Relaxed structures: Pt4Pd4Bi

One point defect at a time was put into Pt4Pd4Bi: Pd vacancy; Bi-on-Pd antisite; H interstitial. The perfect cell has 27 atoms. Its lattice was held, and the atoms relaxed.

Pt4Pd4Bi (I4/mmm), relaxed in PBEsol:
{"group": "I4/mmm", "cell": {"a": 8.463, "c": 3.936}, "sites": [["Bi", "2a", 0, 0, 0], ["Pd", "8h", 0.1696, 0.1696, 0.5], ["Pt", "8i", 0, 0.3376, 0]]}

A neutral Pd vacancy in Pt4Pd4Bi (I4/mmm), 27-atom cell, relaxed in r2SCAN:
{"group": "Fmm2", "cell": {"a": 11.894, "b": 12.05, "c": 12.05}, "sites": [["Bi", "4a", 0, 0, 0.9973], ["Bi", "8d", 0.161, 0, 0.5083], ["Pd", "4a", 0, 0, 0.3322], ["Pd", "8c", 0, 0.1699, 0.5008], ["Pd", "8d", 0.1624, 0, 0.8261], ["Pd", "8d", 0.1666, 0, 0.1701], ["Pd", "16e", 0.1676, 0.1678, 0.9992], ["Pt", "8c", 0, 0.1672, 0.8268], ["Pt", "8c", 0, 0.1685, 0.1689], ["Pt", "16e", 0.1648, 0.1685, 0.669], ["Pt", "16e", 0.1672, 0.1681, 0.3314]]}

A neutral Pd vacancy in Pt4Pd4Bi (I4/mmm), 27-atom cell, relaxed in PBEsol:
{"group": "Fmm2", "cell": {"a": 11.809, "b": 11.968, "c": 11.968}, "sites": [["Bi", "4a", 0, 0, 0.9976], ["Bi", "8d", 0.1606, 0, 0.5079], ["Pd", "4a", 0, 0, 0.3318], ["Pd", "8c", 0, 0.171, 0.5006], ["Pd", "8d", 0.1622, 0, 0.8258], ["Pd", "8d", 0.1669, 0, 0.1704], ["Pd", "16e", 0.1677, 0.1679, 0.9993], ["Pt", "8c", 0, 0.1673, 0.8272], ["Pt", "8c", 0, 0.1683, 0.1689], ["Pt", "16e", 0.1649, 0.1687, 0.669], ["Pt", "16e", 0.1672, 0.1679, 0.3316]]}

A neutral Bi-on-Pd antisite in Pt4Pd4Bi (I4/mmm), 27-atom cell, relaxed in r2SCAN:
{"group": "Fmm2", "cell": {"a": 11.894, "b": 12.05, "c": 12.05}, "sites": [["Bi", "4a", 0, 0, 0.0067], ["Bi", "4a", 0, 0, 0.6854], ["Bi", "8d", 0.1756, 0, 0.4886], ["Pd", "4a", 0, 0, 0.3261], ["Pd", "8c", 0, 0.1586, 0.5012], ["Pd", "8d", 0.1664, 0, 0.8336], ["Pd", "8d", 0.1689, 0, 0.1674], ["Pd", "16e", 0.164, 0.1731, 0.0004], ["Pt", "8c", 0, 0.1711, 0.1676], ["Pt", "8c", 0, 0.1755, 0.838], ["Pt", "16e", 0.1672, 0.1687, 0.3292], ["Pt", "16e", 0.1682, 0.1676, 0.6676]]}

A neutral Bi-on-Pd antisite in Pt4Pd4Bi (I4/mmm), 27-atom cell, relaxed in PBEsol:
{"group": "Fmm2", "cell": {"a": 11.809, "b": 11.968, "c": 11.968}, "sites": [["Bi", "4a", 0, 0, 0.0052], ["Bi", "4a", 0, 0, 0.6842], ["Bi", "8d", 0.1758, 0, 0.4899], ["Pd", "4a", 0, 0, 0.3268], ["Pd", "8c", 0, 0.1596, 0.5011], ["Pd", "8d", 0.1668, 0, 0.833], ["Pd", "8d", 0.1681, 0, 0.1679], ["Pd", "16e", 0.1642, 0.1732, 0.0003], ["Pt", "8c", 0, 0.1709, 0.1676], ["Pt", "8c", 0, 0.1753, 0.8377], ["Pt", "16e", 0.1671, 0.1686, 0.3295], ["Pt", "16e", 0.1684, 0.1678, 0.6675]]}

A neutral H interstitial in Pt4Pd4Bi (I4/mmm), 27-atom cell, relaxed in r2SCAN:
28
Lattice="-4.2602 4.2602 -5.947 4.2602 4.2602 5.947 4.2602 4.2602 -5.947" pbc="T T T"
Bi 0.003 8.459 -7.945
Pd 2.822 11.273 -7.946
Pd -1.435 7.014 -5.97
Pd 1.442 7.014 -5.97
Pd 1.447 9.899 -5.959
Pt 4.263 7.075 -5.933
Bi 4.263 12.675 -5.941
Pd -2.813 5.638 -3.983
Pt 0.003 5.587 -3.992
Pd 2.819 5.638 -3.983
Bi 0.003 8.44 -3.998
Pt 2.881 8.453 -3.979
Pt 5.646 8.453 -3.979
Pd 2.823 11.271 -3.974
Pt -1.4 4.23 -2.01
Pt 1.406 4.23 -2.01
Pd 1.445 7.013 -1.999
Pt 4.263 7.07 -1.996
Pt 4.263 9.835 -1.997
Pd 1.464 9.869 -2.008
Pd 7.063 9.869 -2.008
H 0.003 2.476 -1.696
Pt 0.003 5.58 -0.009
Pd 2.82 5.639 -0.012
Pt 2.881 8.452 -0.013
Pt 5.646 8.452 -0.013
Pt 4.263 7.077 1.948
Pd 1.444 7.011 1.973

A neutral H interstitial in Pt4Pd4Bi (I4/mmm), 27-atom cell, relaxed in PBEsol:
28
Lattice="-4.2314 4.2314 -5.9046 4.2314 4.2314 5.9046 4.2314 4.2314 -5.9046" pbc="T T T"
Bi 0.003 8.395 -7.884
Pd 2.8 11.192 -7.885
Pd -1.428 6.959 -5.921
Pd 1.434 6.959 -5.921
Pt 4.235 7.016 -5.893
Pd 1.439 9.832 -5.913
Bi 4.235 12.599 -5.899
Pt 0.003 5.545 -3.957
Bi 0.003 8.379 -3.964
Pd -2.791 5.599 -3.95
Pd 2.798 5.599 -3.95
Pt 2.86 8.392 -3.949
Pt 5.609 8.392 -3.949
Pd 2.802 11.189 -3.943
Pt -1.393 4.196 -1.986
Pt 1.399 4.196 -1.986
Pd 1.438 6.961 -1.98
Pt 4.235 7.017 -1.979
Pd 1.456 9.801 -1.984
Pt 4.235 9.766 -1.979
Pd 7.013 9.801 -1.984
H 0.003 2.558 -1.814
Pt 0.003 5.542 -0.004
Pd 2.799 5.6 -0.008
Pt 2.861 8.391 -0.008
Pt 5.609 8.391 -0.008
Pt 4.235 7.019 1.941
Pd 1.436 6.957 1.962
